Relaxed structures: In4TeSeS2

In In4TeSeS2, every In atom was replaced by Al or Ga. Each began in the structure of In4TeSeS2, and the atoms and the lattice relaxed within its symmetry.

In4TeSeS2 (R3m), relaxed in PBE+D4 (CP2K):
{"group": "R3m", "cell": {"a": 4.043, "c": 49.26}, "sites": [["In", "3a", 0, 0, 0.0034], ["In", "3a", 0, 0, 0.06], ["In", "3a", 0, 0, 0.4991], ["In", "3a", 0, 0, 0.556], ["S", "3a", 0, 0, 0.4158], ["S", "3a", 0, 0, 0.9119], ["Se", "3a", 0, 0, 0.8064], ["Te", "3a", 0, 0, 0.3051]]}

Al4TeSeS2 (R3m), relaxed in PBE+D4 (CP2K):
{"group": "R3m", "cell": {"a": 3.725, "c": 48.022}, "sites": [["Al", "3a", 0, 0, 0.4456], ["Al", "3a", 0, 0, 0.4989], ["Al", "3a", 0, 0, 0.9417], ["Al", "3a", 0, 0, 0.9949], ["S", "3a", 0, 0, 0.0916], ["S", "3a", 0, 0, 0.5877], ["Se", "3a", 0, 0, 0.1901], ["Te", "3a", 0, 0, 0.6917]]}

Ga4TeSeS2 (R3m), relaxed in PBE+D4 (CP2K):
{"group": "R3m", "cell": {"a": 3.768, "c": 46.758}, "sites": [["Ga", "3a", 0, 0, 0.4466], ["Ga", "3a", 0, 0, 0.4991], ["Ga", "3a", 0, 0, 0.9421], ["Ga", "3a", 0, 0, 0.9939], ["S", "3a", 0, 0, 0.0915], ["S", "3a", 0, 0, 0.5871], ["Se", "3a", 0, 0, 0.1909], ["Te", "3a", 0, 0, 0.6911]]}
